Relaxed structures: Ba2PbSn3O9

In Ba2PbSn3O9 at 5 GPa, every Sn atom was replaced by Nb or Hf. Each began in the structure of Ba2PbSn3O9, and the atoms and the lattice relaxed at 5 GPa within its symmetry.

Ba2PbNb3O9 (P4/mmm), at 5 GPa, relaxed in r2SCAN (VASP):
{"group": "P4/mmm", "cell": {"a": 4.046, "c": 12.19}, "sites": [["Ba", "2h", 0.5, 0.5, 0.1675], ["Nb", "1a", 0, 0, 0], ["Nb", "2g", 0, 0, 0.3349], ["O", "1b", 0, 0, 0.5], ["O", "2f", 0, 0.5, 0], ["O", "2g", 0, 0, 0.1679], ["O", "4i", 0, 0.5, 0.3358], ["Pb", "1d", 0.5, 0.5, 0.5]]}

Ba2PbNb3O9 (P4/mmm), at 5 GPa, relaxed in PBE (VASP):
{"group": "P4/mmm", "cell": {"a": 4.064, "c": 12.245}, "sites": [["Ba", "2h", 0.5, 0.5, 0.1675], ["Nb", "1a", 0, 0, 0], ["Nb", "2g", 0, 0, 0.3346], ["O", "1b", 0, 0, 0.5], ["O", "2f", 0, 0.5, 0], ["O", "2g", 0, 0, 0.1677], ["O", "4i", 0, 0.5, 0.3351], ["Pb", "1d", 0.5, 0.5, 0.5]]}

Ba2PbHf3O9 (P4/mmm), at 5 GPa, relaxed in r2SCAN (VASP):
{"group": "P4/mmm", "cell": {"a": 4.113, "c": 12.333}, "sites": [["Ba", "2h", 0.5, 0.5, 0.1677], ["Hf", "1a", 0, 0, 0], ["Hf", "2g", 0, 0, 0.3354], ["O", "1b", 0, 0, 0.5], ["O", "2f", 0, 0.5, 0], ["O", "2g", 0, 0, 0.1675], ["O", "4i", 0, 0.5, 0.335], ["Pb", "1d", 0.5, 0.5, 0.5]]}

Ba2PbHf3O9 (P4/mmm), at 5 GPa, relaxed in PBE (VASP):
{"group": "P4/mmm", "cell": {"a": 4.14, "c": 12.415}, "sites": [["Ba", "2h", 0.5, 0.5, 0.1676], ["Hf", "1a", 0, 0, 0], ["Hf", "2g", 0, 0, 0.3352], ["O", "1b", 0, 0, 0.5], ["O", "2f", 0, 0.5, 0], ["O", "2g", 0, 0, 0.1674], ["O", "4i", 0, 0.5, 0.3344], ["Pb", "1d", 0.5, 0.5, 0.5]]}
